Relaxed structures: La3YLu2O9

In La3YLu2O9, every Lu atom was replaced by Al or Sc. Each began in the structure of La3YLu2O9, and the atoms and the lattice relaxed within its symmetry.

La3YAl2O9 (P3m1), unstable to distortion according to a learned potential, relaxed in PBEsol (VASP):
{"group": "P3m1", "cell": {"a": 3.663, "c": 17.17}, "sites": [["Al", "1c", "2/3", "1/3", 0.223], ["Al", "1c", "2/3", "1/3", 0.9259], ["La", "1b", "1/3", "2/3", 0.3818], ["La", "1b", "1/3", "2/3", 0.7644], ["La", "1c", "2/3", "1/3", 0.5769], ["O", "1a", 0, 0, 0.0076], ["O", "1a", 0, 0, 0.3077], ["O", "1a", 0, 0, 0.6867], ["O", "1b", "1/3", "2/3", 0.2146], ["O", "1b", "1/3", "2/3", 0.543], ["O", "1b", "1/3", "2/3", 0.918], ["O", "1c", "2/3", "1/3", 0.1185], ["O", "1c", "2/3", "1/3", 0.4385], ["O", "1c", "2/3", "1/3", 0.8204], ["Y", "1b", "1/3", "2/3", 0.073]]}

La3YAl2O9 (P3m1), unstable to distortion according to a learned potential, relaxed in r2SCAN (VASP):
{"group": "P3m1", "cell": {"a": 3.672, "c": 17.432}, "sites": [["Al", "1c", "2/3", "1/3", 0.221], ["Al", "1c", "2/3", "1/3", 0.9247], ["La", "1b", "1/3", "2/3", 0.3812], ["La", "1b", "1/3", "2/3", 0.7646], ["La", "1c", "2/3", "1/3", 0.5767], ["O", "1a", 0, 0, 0.0081], ["O", "1a", 0, 0, 0.3076], ["O", "1a", 0, 0, 0.6879], ["O", "1b", "1/3", "2/3", 0.2137], ["O", "1b", "1/3", "2/3", 0.5445], ["O", "1b", "1/3", "2/3", 0.9179], ["O", "1c", "2/3", "1/3", 0.1189], ["O", "1c", "2/3", "1/3", 0.4391], ["O", "1c", "2/3", "1/3", 0.8216], ["Y", "1b", "1/3", "2/3", 0.0725]]}

La3YSc2O9 (P3m1), unstable to distortion according to a learned potential, relaxed in PBEsol (VASP):
{"group": "P3m1", "cell": {"a": 3.723, "c": 17.301}, "sites": [["La", "1b", "1/3", "2/3", 0.3912], ["La", "1b", "1/3", "2/3", 0.7621], ["La", "1c", "2/3", "1/3", 0.58], ["O", "1a", 0, 0, 0.0073], ["O", "1a", 0, 0, 0.3128], ["O", "1a", 0, 0, 0.6812], ["O", "1b", "1/3", "2/3", 0.211], ["O", "1b", "1/3", "2/3", 0.544], ["O", "1b", "1/3", "2/3", 0.9089], ["O", "1c", "2/3", "1/3", 0.1151], ["O", "1c", "2/3", "1/3", 0.4411], ["O", "1c", "2/3", "1/3", 0.8109], ["Sc", "1c", "2/3", "1/3", 0.2302], ["Sc", "1c", "2/3", "1/3", 0.9273], ["Y", "1b", "1/3", "2/3", 0.0769]]}

La3YSc2O9 (P3m1), unstable to distortion according to a learned potential, relaxed in r2SCAN (VASP):
{"group": "P3m1", "cell": {"a": 3.741, "c": 17.539}, "sites": [["La", "1b", "1/3", "2/3", 0.3913], ["La", "1b", "1/3", "2/3", 0.7624], ["La", "1c", "2/3", "1/3", 0.58], ["O", "1a", 0, 0, 0.0073], ["O", "1a", 0, 0, 0.3124], ["O", "1a", 0, 0, 0.6812], ["O", "1b", "1/3", "2/3", 0.2104], ["O", "1b", "1/3", "2/3", 0.5447], ["O", "1b", "1/3", "2/3", 0.9087], ["O", "1c", "2/3", "1/3", 0.1153], ["O", "1c", "2/3", "1/3", 0.441], ["O", "1c", "2/3", "1/3", 0.8112], ["Sc", "1c", "2/3", "1/3", 0.2298], ["Sc", "1c", "2/3", "1/3", 0.9272], ["Y", "1b", "1/3", "2/3", 0.077]]}

La3YSc2O9 (P3m1), held on the lattice of La3YLu2O9, relaxed in HSE06 (VASP):
{"group": "P3m1", "cell": {"a": 3.774, "c": 17.868}, "sites": [["La", "1b", "1/3", "2/3", 0.3913], ["La", "1b", "1/3", "2/3", 0.7624], ["La", "1c", "2/3", "1/3", 0.5787], ["O", "1a", 0, 0, 0.0088], ["O", "1a", 0, 0, 0.3142], ["O", "1a", 0, 0, 0.6832], ["O", "1b", "1/3", "2/3", 0.2091], ["O", "1b", "1/3", "2/3", 0.5469], ["O", "1b", "1/3", "2/3", 0.9076], ["O", "1c", "2/3", "1/3", 0.116], ["O", "1c", "2/3", "1/3", 0.4411], ["O", "1c", "2/3", "1/3", 0.8112], ["Sc", "1c", "2/3", "1/3", 0.2275], ["Sc", "1c", "2/3", "1/3", 0.9247], ["Y", "1b", "1/3", "2/3", 0.0772]]}

La3YSc2O9 (P3m1), held on the lattice of La3YLu2O9, relaxed in PBEsol (VASP):
{"group": "P3m1", "cell": {"a": 3.76, "c": 17.606}, "sites": [["La", "1b", "1/3", "2/3", 0.3913], ["La", "1b", "1/3", "2/3", 0.7621], ["La", "1c", "2/3", "1/3", 0.579], ["O", "1a", 0, 0, 0.0083], ["O", "1a", 0, 0, 0.3141], ["O", "1a", 0, 0, 0.6825], ["O", "1b", "1/3", "2/3", 0.2102], ["O", "1b", "1/3", "2/3", 0.5454], ["O", "1b", "1/3", "2/3", 0.9081], ["O", "1c", "2/3", "1/3", 0.1157], ["O", "1c", "2/3", "1/3", 0.4412], ["O", "1c", "2/3", "1/3", 0.8108], ["Sc", "1c", "2/3", "1/3", 0.2288], ["Sc", "1c", "2/3", "1/3", 0.9256], ["Y", "1b", "1/3", "2/3", 0.077]]}

La3YSc2O9 (P3m1), held on the lattice of La3YLu2O9, relaxed in r2SCAN (VASP):
{"group": "P3m1", "cell": {"a": 3.78, "c": 17.825}, "sites": [["La", "1b", "1/3", "2/3", 0.3912], ["La", "1b", "1/3", "2/3", 0.7624], ["La", "1c", "2/3", "1/3", 0.5792], ["O", "1a", 0, 0, 0.0083], ["O", "1a", 0, 0, 0.3136], ["O", "1a", 0, 0, 0.6826], ["O", "1b", "1/3", "2/3", 0.2096], ["O", "1b", "1/3", "2/3", 0.5463], ["O", "1b", "1/3", "2/3", 0.9081], ["O", "1c", "2/3", "1/3", 0.1157], ["O", "1c", "2/3", "1/3", 0.4411], ["O", "1c", "2/3", "1/3", 0.8111], ["Sc", "1c", "2/3", "1/3", 0.2282], ["Sc", "1c", "2/3", "1/3", 0.9255], ["Y", "1b", "1/3", "2/3", 0.077]]}
